Nb2TiMoSe8 (Pmm2)

This crystal was modelled from Nb2WMoSe8 (Pmm2; itself made from WSe2 by substitution) by replacing W by Ti.

Structure relaxed by r2SCAN+D3(BJ) in the program VASP. Relaxed separately: rev-vdW-DF2 (VASP).

Computing times, on virtual CPUs of a shared Intel Xeon server
Method | k-points | One run
r2SCAN+D3(BJ) (VASP) | 9×2×5 | 5.1 min on 2 CPUs
rev-vdW-DF2 (VASP) | 9×2×5 | 2.8 min on 4 CPUs
SCAN (VASP) | 9×2×5 | 7.7 min on 2 CPUs
One run is the wall time to compute the 12-atom cell from scratch, at fixed geometry with those k-points, plus any analysis of its bands, orbitals and charges, which differs between methods.

The density of states is a broadened average over interpolated bands, and can be 20% or more from the value at the Fermi level itself.

Formation energy (eV/atom): r2SCAN+D3(BJ) gives −0.930, rev-vdW-DF2 gives −0.828
Volume per atom (Å³): r2SCAN+D3(BJ) gives 21.66, rev-vdW-DF2 gives 21.51
Density of states within 0.4 eV of E_F (states/eV per atom): r2SCAN+D3(BJ) gives 0.61, rev-vdW-DF2 gives 0.68

It has no band gap in r2SCAN+D3(BJ), and the states at the Fermi level are mainly Nb d and Se p. The tight-binding model GFN1-xTB has no result, as it failed a test of convergence.

The crystal is orthorhombic (Pmm2). Its primitive cell in fractional coordinates:
a, b, c = 3.411, 12.775, 5.964 Å; α, β, γ = 90°, 90°, 90°
Se 0.5 0.6255 0.8298
Se 0.5 0.1284 0.1643
Se 0.5 0.3745 0.8298
Se 0.5 0.8716 0.1643
Se 0 0.6274 0.3343
Se 0 0.133 0.6676
Se 0 0.3726 0.3343
Se 0 0.867 0.6676
Nb 0.5 0 0.8243
Nb 0 0 0.3426
Mo 0 0.5 0.6652
Ti 0.5 0.5 0.176